Relaxed structures: LaYSc2O6

Hydrostatic pressure was applied to LaYSc2O6. The atoms and the lattice relaxed at each pressure.

LaYSc2O6 (Pm), at 1.5 GPa, relaxed in PBE (VASP):
{"group": "Pm", "cell": {"a": 6.111, "b": 3.63, "c": 6.189, "beta": 94.03}, "sites": [["La", "1b", 0.1581, 0.5, 0.3213], ["O", "1a", 0.0014, 0, 0.5555], ["O", "1a", 0.3421, 0, 0.1669], ["O", "1a", 0.645, 0, 0.8678], ["O", "1b", 0.0588, 0.5, 0.9343], ["O", "1b", 0.3805, 0.5, 0.6489], ["O", "1b", 0.731, 0.5, 0.3123], ["Sc", "1a", 0.2575, 0, 0.8135], ["Sc", "1a", 0.6615, 0, 0.1833], ["Y", "1b", 0.7641, 0.5, 0.6963]]}

LaYSc2O6 (Pm), at 3 GPa, relaxed in PBE (VASP):
{"group": "Pm", "cell": {"a": 6.055, "b": 3.622, "c": 6.183, "beta": 93.83}, "sites": [["La", "1b", 0.161, 0.5, 0.3223], ["O", "1a", 0.001, 0, 0.555], ["O", "1a", 0.344, 0, 0.1667], ["O", "1a", 0.6427, 0, 0.8652], ["O", "1b", 0.0553, 0.5, 0.9373], ["O", "1b", 0.379, 0.5, 0.6512], ["O", "1b", 0.7294, 0.5, 0.3125], ["Sc", "1a", 0.258, 0, 0.815], ["Sc", "1a", 0.6665, 0, 0.1806], ["Y", "1b", 0.7632, 0.5, 0.6942]]}

LaYSc2O6 (Pm), at 4.5 GPa, relaxed in PBE (VASP):
{"group": "Pm", "cell": {"a": 5.944, "b": 3.61, "c": 6.203, "beta": 93.07}, "sites": [["La", "1b", 0.172, 0.5, 0.3254], ["O", "1a", 0.0027, 0, 0.5538], ["O", "1a", 0.3506, 0, 0.1643], ["O", "1a", 0.6378, 0, 0.8573], ["O", "1b", 0.041, 0.5, 0.9479], ["O", "1b", 0.373, 0.5, 0.6597], ["O", "1b", 0.7228, 0.5, 0.313], ["Sc", "1a", 0.2578, 0, 0.8188], ["Sc", "1a", 0.6817, 0, 0.1709], ["Y", "1b", 0.7605, 0.5, 0.6888]]}
